Relaxed structures: Pb7S3Se2Te2

In Pb7S3Se2Te2, one Se atom in 4 (site 2 of 2) was replaced by As, Sb or I. All runs used one cell of 28 atoms, in which the atoms and the lattice relaxed.

Pb7S3Se2Te2 (P1), relaxed in PBEsol:
28
Lattice="-0.0034 -8.6445 -0.0008 9.432 -2.1574 0.0039 -3.9658 4.3216 9.8029" pbc="T T T"
Pb 9.381 -6.479 0.083
Pb 9.383 -2.157 0.084
S 6.444 -6.482 0.871
S 6.445 -2.16 0.871
Pb 3.496 -6.481 1.418
Pb 3.498 -2.159 1.418
Se 0.486 -6.484 2.106
Se 0.488 -2.161 2.107
Pb 6.928 -8.64 2.846
Pb 6.93 -4.318 2.846
S 3.961 -4.32 3.382
S 3.962 0.002 3.382
Pb 0.967 -4.322 4.151
Pb 0.968 0 4.151
S -1.879 -4.324 4.86
S -1.878 -0.002 4.86
Pb 4.586 -6.48 5.298
Pb 4.588 -2.158 5.299
Te 1.618 -6.484 6.387
Te 1.62 -2.162 6.387
Pb -1.488 -2.16 6.913
Pb -1.487 2.162 6.913
Te 4.889 -4.319 7.622
Te 4.891 0.003 7.623
Pb 1.915 -4.321 8.713
Pb 1.917 0.002 8.714
Se -1.093 -4.321 9.088
Se -1.091 0.001 9.089

As substituting for Se (site 2 of 2) in Pb7S3Se2Te2 (P1), 1 in 4, relaxed in PBEsol:
28
Lattice="-0.0002 -8.5613 -0.0108 9.4329 -2.1403 0.0022 -3.9667 4.2929 9.8173" pbc="T T T"
Pb 9.373 -6.46 0.123
Pb -0.022 0.046 0.13
S 6.496 -6.415 0.849
S 6.44 -2.146 0.862
Pb 3.396 -6.417 1.435
Pb 3.519 -2.132 1.427
As 0.488 -6.42 2.103
Se 0.487 -2.139 2.106
Pb 7.032 -8.554 2.82
Pb 6.919 -4.283 2.836
S 3.967 -4.272 3.386
S 3.902 -0.003 3.396
Pb 0.944 -4.318 4.104
Pb 0.984 0.038 4.115
S -1.883 -4.266 4.865
S -1.899 -0.003 4.866
Pb 4.594 -6.425 5.293
Pb 4.598 -2.102 5.317
Te 1.63 -6.407 6.388
Te 1.619 -2.145 6.369
Pb -1.481 -2.115 6.908
Pb -1.489 2.142 6.932
Te 4.882 -4.278 7.617
Te 4.898 0.016 7.655
Pb 1.913 -4.264 8.723
Pb 1.914 -0.016 8.703
Se -1.088 -4.273 9.084
Se -1.072 0.018 9.093

As substituting for Se (site 2 of 2) in Pb7S3Se2Te2 (P1), 1 in 4, relaxed in r2SCAN:
28
Lattice="-0.0165 -8.6838 -0.0088 9.5813 -2.1529 0.0035 -4.0219 4.3444 9.9239" pbc="T T T"
Pb 9.486 -6.535 0.141
Pb -0.053 0.044 0.15
S 6.649 -6.472 0.837
S 6.597 -2.138 0.856
Pb 3.384 -6.538 1.471
Pb 3.55 -2.163 1.463
As 0.484 -6.502 2.13
Se 0.558 -2.161 2.119
Pb 7.112 -8.696 2.847
Pb 6.968 -4.357 2.844
S 4.122 -4.314 3.411
S 3.989 0.013 3.432
Pb 0.821 -4.381 4.16
Pb 0.93 0.035 4.162
S -1.915 -4.313 4.907
S -1.905 0.029 4.928
Pb 4.608 -6.514 5.373
Pb 4.635 -2.133 5.389
Te 1.641 -6.479 6.436
Te 1.646 -2.16 6.425
Pb -1.51 -2.174 7.013
Pb -1.517 2.116 7.034
Te 4.993 -4.322 7.71
Te 5.013 0.031 7.739
Pb 1.93 -4.334 8.8
Pb 1.947 -0.025 8.772
Se -1.071 -4.316 9.199
Se -1.04 0.018 9.19

As substituting for Se (site 2 of 2) in Pb7S3Se2Te2 (P1), 1 in 4, relaxed in HSE06:
28
Lattice="-0.0199 -8.6657 -0.0098 9.5347 -2.1446 -0.0125 -4.0173 4.3348 9.9267" pbc="T T T"
Pb -0.006 -8.622 0.124
Pb -0.061 -4.365 0.131
S 6.569 -6.489 0.826
S 6.498 -2.138 0.856
Pb 3.557 -2.152 1.443
Pb 3.412 -6.491 1.469
As 0.471 -6.496 2.127
Se 0.501 -2.166 2.123
Pb 7.119 -8.656 2.811
Pb 6.963 -4.305 2.841
S 4.059 -4.331 3.416
S 3.893 0.016 3.442
Pb 1.037 0.036 4.135
Pb 0.852 -4.365 4.158
S -1.921 -4.319 4.913
S -1.973 -0.011 4.933
Pb 4.592 -6.482 5.365
Pb 4.633 -2.131 5.384
Te 1.608 -6.482 6.438
Te 1.597 -2.159 6.439
Pb -1.515 -2.136 6.974
Pb -1.521 2.147 7.024
Te 4.925 -4.318 7.704
Te 4.952 0.02 7.726
Pb 1.925 -4.306 8.793
Pb 1.928 -0.015 8.775
Se -1.111 -4.334 9.2
Se -1.08 0.014 9.189

Sb substituting for Se (site 2 of 2) in Pb7S3Se2Te2 (P1), 1 in 4, relaxed in PBEsol:
28
Lattice="-0.0027 -8.6106 -0.0154 9.4686 -2.1498 0.0043 -3.9774 4.3217 9.8485" pbc="T T T"
Pb 9.389 -6.418 0.049
Pb 9.431 -2.183 0.07
S 6.564 -6.441 0.839
S 6.47 -2.148 0.883
Pb 3.516 -6.459 1.405
Pb 3.512 -2.145 1.432
Sb 0.502 -6.454 2.1
Se 0.495 -2.15 2.109
Pb 6.973 -8.604 2.865
Pb 6.954 -4.298 2.851
S 3.995 -4.296 3.371
S 3.872 -0.008 3.411
Pb 0.921 -4.266 4.191
Pb 1.007 -0.033 4.199
S -1.894 -4.272 4.887
S -1.918 -0.01 4.885
Pb 4.588 -6.429 5.286
Pb 4.621 -2.145 5.314
Te 1.633 -6.431 6.406
Te 1.651 -2.148 6.462
Pb -1.491 2.156 6.947
Pb -1.487 -2.129 6.955
Te 4.906 -4.305 7.634
Te 4.897 0.019 7.598
Pb 1.938 -4.309 8.771
Pb 1.919 0.019 8.751
Se -1.084 -4.304 9.098
Se -1.064 0.032 9.112

Sb substituting for Se (site 2 of 2) in Pb7S3Se2Te2 (P1), 1 in 4, relaxed in r2SCAN:
28
Lattice="-0.0292 -8.7633 -0.0148 9.6264 -2.1588 -0.0029 -4.0409 4.3852 9.9656" pbc="T T T"
Pb 9.484 -6.502 0.044
Pb 9.551 -2.186 0.096
S 6.697 -6.457 0.809
S 6.654 -2.113 0.872
Pb 3.517 -6.65 1.422
Pb 3.524 -2.243 1.442
Sb 0.493 -6.527 2.136
Se 0.581 -2.16 2.13
Pb 7.002 -4.424 2.847
Pb 7.072 -8.875 2.876
S 4.174 -4.326 3.405
S 3.93 0.049 3.473
Pb 1.03 -0.036 4.215
Pb 0.773 -4.328 4.262
S -1.955 0.067 4.946
S -1.946 -4.274 4.963
Pb 4.571 -6.548 5.357
Pb 4.675 -2.192 5.394
Te 1.627 -6.49 6.461
Te 1.664 -2.147 6.521
Pb -1.532 2.066 7.035
Pb -1.536 -2.282 7.056
Te 5.01 -4.333 7.737
Te 5.019 0.066 7.702
Pb 1.943 -4.405 8.834
Pb 1.94 -0.008 8.813
Se -1.077 -4.338 9.23
Se -1.04 0.074 9.237

Sb substituting for Se (site 2 of 2) in Pb7S3Se2Te2 (P1), 1 in 4, relaxed in HSE06:
28
Lattice="-0.0266 -8.7366 -0.0229 9.5999 -2.1549 -0.02 -4.0465 4.3822 9.9662" pbc="T T T"
Pb 9.447 -6.473 0.047
Pb -0.012 -0.024 0.074
S 6.667 -6.495 0.793
S 6.581 -2.098 0.863
Pb 3.521 -6.586 1.432
Pb 3.53 -2.216 1.41
Sb 0.483 -6.522 2.13
Se 0.557 -2.164 2.126
Pb 7.049 -8.82 2.822
Pb 6.997 -4.37 2.847
S 4.162 -4.365 3.392
S 3.899 0.054 3.47
Pb 1.09 -0.032 4.196
Pb 0.779 -4.308 4.254
S -2.006 0.021 4.95
S -1.941 -4.26 4.952
Pb 4.567 -6.504 5.358
Pb 4.67 -2.177 5.383
Te 1.616 -6.499 6.443
Te 1.623 -2.128 6.521
Pb -1.546 -2.212 7.007
Pb -1.538 2.11 7.045
Te 4.963 -4.315 7.728
Te 4.988 0.028 7.683
Pb 1.938 -4.367 8.819
Pb 1.916 0.014 8.8
Se -1.109 -4.354 9.219
Se -1.057 0.074 9.228

I substituting for Se (site 2 of 2) in Pb7S3Se2Te2 (P1), 1 in 4, relaxed in PBEsol:
28
Lattice="0.0179 -8.7966 -0.0047 9.463 -2.2188 -0.043 -4.0352 4.4121 9.8275" pbc="T T T"
S 6.516 -6.621 0.827
S 6.464 -2.208 0.864
Pb 3.735 -6.602 1.323
Pb 3.474 -2.21 1.396
I 0.507 -6.596 2.093
Se 0.49 -2.198 2.102
Pb 6.975 -4.407 2.827
Pb 6.753 -8.821 2.884
S 3.989 -4.403 3.328
S 3.94 0.006 3.363
Pb 0.928 -4.25 4.3
Pb 0.931 -0.149 4.311
S -1.91 -4.373 4.879
S -1.926 -0.009 4.88
Pb 4.555 -6.529 5.211
Pb 4.591 -2.293 5.229
Te 1.594 -6.594 6.366
Te 1.632 -2.203 6.493
Pb -1.526 2.22 6.905
Pb -1.533 -2.212 6.958
Te 4.82 0.002 7.479
Te 4.877 -4.407 7.607
Pb 1.918 -4.473 8.77
Pb 1.867 0.083 8.761
Se -1.115 -4.4 9.088
Se -1.124 0.024 9.086
Pb 5.394 -2.049 9.695
Pb 5.383 2.037 9.72

I substituting for Se (site 2 of 2) in Pb7S3Se2Te2 (P1), 1 in 4, relaxed in r2SCAN:
28
Lattice="0.0303 -8.9255 -0.0066 9.6328 -2.2643 -0.0586 -4.1275 4.4842 9.972" pbc="T T T"
S 6.64 -6.777 0.816
S 6.611 -2.242 0.821
Pb 3.866 -6.705 1.353
Pb 3.514 -2.23 1.42
I 0.575 -6.694 2.116
Se 0.545 -2.238 2.117
Pb 7.071 -4.457 2.849
Pb 6.875 -8.95 2.867
S 4.187 -4.489 3.369
S 4.093 0.02 3.372
Pb 0.794 -4.301 4.38
Pb 0.819 -0.16 4.389
S -1.963 -4.404 4.963
S -1.977 -0.075 4.964
Pb 4.593 -6.63 5.289
Pb 4.633 -2.338 5.315
Te 1.595 -6.702 6.425
Te 1.627 -2.238 6.54
Pb -1.595 -2.225 7.083
Pb -1.572 2.275 7.063
Te 4.92 -0.008 7.609
Te 4.976 -4.476 7.705
Pb 1.876 0.112 8.842
Pb 1.943 -4.536 8.869
Se -1.113 -4.491 9.229
Se -1.137 0.054 9.216
Pb 5.503 -2.084 9.826
Pb 5.459 2.06 9.863

I substituting for Se (site 2 of 2) in Pb7S3Se2Te2 (P1), 1 in 4, relaxed in HSE06:
28
Lattice="0.0717 -8.8419 -0.0211 9.6337 -2.2877 -0.0879 -4.1703 4.4773 10.0573" pbc="T T T"
S 6.632 -6.751 0.788
S 6.594 -2.251 0.809
Pb 3.875 -6.661 1.332
Pb 3.52 -2.23 1.402
I 0.588 -6.632 2.125
Se 0.545 -2.218 2.131
Pb 6.893 -8.884 2.838
Pb 7.077 -4.424 2.84
S 4.208 -4.46 3.387
S 4.093 0.008 3.402
Pb 0.8 -4.258 4.405
Pb 0.807 -0.156 4.42
S -1.949 -4.348 5.01
S -1.988 -0.066 5.005
Pb 4.605 -6.584 5.3
Pb 4.622 -2.329 5.332
Te 1.608 -6.64 6.454
Te 1.621 -2.214 6.577
Pb -1.604 -2.181 7.104
Pb -1.6 2.282 7.112
Te 4.969 -4.445 7.742
Te 4.892 -0.021 7.656
Pb 1.946 -4.481 8.916
Pb 1.858 0.119 8.894
Se -1.117 -4.433 9.296
Se -1.156 0.073 9.296
Pb 5.504 -2.078 9.866
Pb 5.441 2.03 9.908
